Eu2YMn (Pnma)

The starting structure is that of Y3Co (Pnma), with the Y on one of its sites replaced by Eu, and Co replaced by Mn.

VASP relaxed the atoms and the lattice in PBE+U, with PBE PAW potentials (Mn_pv, Y_sv, Eu), a 520 eV cutoff, Gaussian smearing of 0.1 eV, U = 6 eV on Eu f and 4×3×4 k-points along the computed cell's own vectors. The spins are collinear and spin–orbit coupling is left out, so no moment has an orbital part. An atom's moment is the part within a sphere round it, so the atoms' moments needn't add up to the cell's. In a test, such moments on V to Ni lay typically 0.2 to 0.4 μB from measured ordered moments. In a test, a search of spin orders like the one below ended with antiparallel spins for three in four known antiferromagnets, and with parallel ones for seven in eight ferromagnets.

Computing times, on virtual CPUs of a shared Intel Xeon server
Method | k-points | Work | Runs | Total CPU time
PBE+U (VASP) | 4×3×4 | 1 cell of 16 atoms, relaxed | 7 | 98 h
A total includes any relaxation, mostly from another method's geometry, and further runs for band edges, spin states, other properties or references, whose cells and meshes can differ.

The PBE+U formation energy is against the pure elements, each relaxed by the same method, and has no fitted corrections. In a test on known compounds, such values lay typically 0.05 eV per atom from measured enthalpies, and over 0.18 in one case of ten.

Property | Method and value
Net spin moment of the 16-atom cell | PBE+U gives 48.68 μB
Formation energy | PBE+U gives 0.292 eV/atom
Volume | PBE+U gives 33.05 Å³ per atom

In PBE+U the state given has antiparallel spins that don't cancel, and no gap or one of under 0.1 eV. Its spins started with sizes of 4 μB on Mn and 7 μB on Eu. The crystal was first relaxed from a start with the spin of Eu opposed to those of the 3d metals, and two other patterns of signs were then tried at that geometry. The first state is the one given. The nearest other had parallel spins, with a net moment of 69.08 μB for this cell, and lay 94 meV per atom of Eu or Mn above it. An order that wasn't tried may lie lower. The relaxation kept the symmetry of the atoms and their starting spins. Any distortions of under 0.02 Å were then averaged out.

As the formation energy is positive, the crystal is unstable against its elements in this method.

The crystal is orthorhombic (Pnma). Its 16-atom cell in fractional coordinates:
a, b, c = 8.081, 10.072, 6.497 Å; α, β, γ = 90°, 90°, 90°
Mn 0.1267 0.25 0.4742
Mn 0.6267 0.25 0.0258
Mn 0.8733 0.75 0.5258
Mn 0.3733 0.75 0.9742
Y 0.458 0.25 0.633
Y 0.958 0.25 0.867
Y 0.542 0.75 0.367
Y 0.042 0.75 0.133
Eu 0.323 0.0612 0.1552
Eu 0.823 0.4388 0.3448
Eu 0.677 0.5612 0.8448
Eu 0.177 0.9388 0.6552
Eu 0.677 0.9388 0.8448
Eu 0.177 0.5612 0.6552
Eu 0.323 0.4388 0.1552
Eu 0.823 0.0612 0.3448

Spin moments in μB, in the same order of atoms:
PBE+U: −3.40 −3.40 −3.40 −3.40 0.42 0.42 0.42 0.42 6.83 6.83 6.83 6.83 6.83 6.83 6.83 6.83